Computed properties of ScNi2Cd (Fm-3m)

ScNi2Cd was modelled from ScPd2Pb (Fm-3m) by replacing Pb by Cd, then replacing Pd by Ni.

How was it computed?
Structure relaxed by r2SCAN in the program VASP. Relaxed separately: the hybrid HSE06 (VASP) and PBEsol (VASP).

Computing times, on virtual CPUs of a shared Intel Xeon server
Method | k-points | One run
r2SCAN (VASP) | 10×10×10 | not given
r2SCAN (GPAW) | 10×10×10 | 4 min on 2 CPUs
PBEsol (VASP) | 10×10×10 | not given
r2SCAN+SOC (VASP) | 10×10×10 | not given
revTPSS (VASP) | 10×10×10 | not given
TM (VASP) | 10×10×10 | not given
HSE06 (VASP) | 8×8×8 | not given
RPA@r2SCAN (VASP) | n/a | not given
PBEsol+DMFT (w2dynamics) | 16×16×16 | not given
One run is the wall time to compute the 4-atom cell from scratch, at fixed geometry with those k-points, plus any analysis of its bands, orbitals and charges, which differs between methods. HSE06 (VASP) takes its exact exchange from every second k-point along each axis. The RPA's time for a cell covers about twenty starts of its program, on the primitive cell and several k-meshes, which count as one run. DMFT's k-points and times are for primitive cells, which can have fewer atoms, and one run covers its bands and all the iterations of its loop.

The properties listed below are for a state with no moment on Ni. HSE06 tends to make a metal's bands too wide and its moments too large, so a GGA is often nearer to measurement. The density of states is a broadened average over interpolated bands, and can be 20% or more from the value at the Fermi level itself.

What does the calculation predict?
Property | r2SCAN | HSE06 | PBEsol
Formation energy (eV/atom) | −0.281 | −0.312 | −0.312
Volume per atom (Å³) | 14.98 | 15.12 | 14.66
Bulk modulus (GPa) | 127 | n/a | 131
Density of states at E_F (states/eV per atom) | 0.70 | 0.49 | 0.72
Shear modulus (GPa) | 36 | n/a | 36
Highest phonon at Γ (cm⁻¹) | n/a | n/a | 239

It has no band gap in r2SCAN, and the states at the Fermi level are mainly Ni d. It has none in HSE06 either. The machine-learned potential SevenNet-l3i5 disagrees on the shear modulus, giving 18 GPa. Dynamical mean-field theory (PBEsol+DMFT in w2dynamics; U = 8.5 eV and J = 0.93 eV on Ni d) describes the paramagnet at 600 K. Such results depend on U and J. The paramagnet is a Fermi liquid. It has a mass enhancement of 1.3 and no large unscreened d moment.

What is known of its stability?
At 0 K, PBEsol finds no imaginary vibration at the zone centre, though the machine-learned potential SevenNet-l3i5 finds it unstable, with imaginary vibration in a supercell of 32 atoms (down to 43i cm⁻¹). The RPA's numerical error is about 5 meV per atom in a crystal with a clear gap and 15 in one without, or at times three times that, so it doesn't resolve smaller differences. Its formation energies count from magnetic elements whose own energies can be 0.1 to 0.2 eV per atom off. In RPA@r2SCAN (VASP), at the r2SCAN geometry, this crystal's formation energy from the elements is −0.283 eV/atom.

Where are the atoms?
The crystal is cubic (Fm-3m). Its primitive cell in POSCAR format:
ScNi2Cd
1.0
0 3.1056 3.1056
3.1056 0 3.1056
3.1056 3.1056 0
Sc Ni Cd
1 2 1
Direct
0 0 0
0.25 0.25 0.25
0.75 0.75 0.75
0.5 0.5 0.5